Computed properties of CsScCdF6 (P312)

This crystal was built from CsScCdCl6 (P312) by replacing Cl by F.

How was it computed?
The geometry is from r2SCAN (our DFT code, 500 eV cutoff) under symmetry constraints. Single-point runs followed with G0W0@r2SCAN (VASP). Values from PBEsol (our DFT code) and the machine-learned potential PET-MAD-S 1.6 follow a separate relaxation.

Computing times, on virtual CPUs of a shared AMD EPYC server
Method | k-points | One run
r2SCAN (our DFT code) | 5×5×4 | 36 s on 1 CPU
PBEsol (our DFT code) | 5×5×4 | 21 s on 1 CPU
r2SCAN+SOC (our DFT code) | 5×5×4 | 2.4 min on 2 CPUs
DD-r2SCANH (our DFT code) | 3×3×2 | 67 s on 1 CPU
HSE06 (our DFT code) | 3×3×3 | 49 s on 1 CPU
G0W0@r2SCAN (VASP) | 3×3×2 | not given
evGW0@r2SCAN (VASP) | 2×2×2 | not given
PET-MAD-S 1.6 | n/a | under 1 s on 1 CPU
One run is the wall time to compute the 9-atom cell from scratch, at fixed geometry with those k-points, plus any analysis of its bands, orbitals and charges, which differs between methods. One run of DD-r2SCANH (our DFT code) leaves out the run for its permittivity. Semilocal runs correct the energies, forces and stresses of HSE06 (our DFT code) for a coarse k-mesh, and a single run's time leaves them out.

The G0W0@r2SCAN gap is rough, as its basis and k-mesh aren't fully converged.

Where are the atoms?
The crystal is trigonal (P312). Its primitive cell in extended XYZ format, in Å:
9
Lattice="5.8149 0 0 -2.9074 5.0358 0 0 0 6.2805" pbc="T T T"
F 2.267 0.133 4.285
F 4.566 1.897 4.285
F 1.889 3.006 4.285
F 3.926 3.006 1.996
F 3.548 0.133 1.996
F 1.249 1.897 1.996
Sc 2.907 1.679 3.14
Cd 0 3.357 3.14
Cs 0 0 0

Cs has 6 F at 3.02 Å; Sc has 6 F at 2.03 Å; Cd has 6 F at 2.24 Å.

What does the calculation predict?
Property | r2SCAN | G0W0@r2SCAN | PBEsol | PET-MAD-S 1.6
Band gap (eV) | 5.98 | 8.90 | 5.21 | n/a
Formation energy (eV/atom) | −3.393 | n/a | −3.126 | −3.427
Volume per atom (Å³) | 20.43 | n/a | 20.17 | 20.25
Mean static permittivity | 5.8 | n/a | 6.3 | n/a
Bulk modulus (GPa) | n/a | n/a | 27 | 31
Harmonic-mean electron mass (m_e) | 0.682 | n/a | 0.686 | n/a

In r2SCAN the gap is direct; the valence edge is mainly F p; the conduction edge is mainly Cs s and Cd s. The self-consistent evGW0@r2SCAN in the program VASP gives a band gap of 9.47 eV.

What is known of its stability?
At 0 K, r2SCAN finds no imaginary vibration at the zone centre.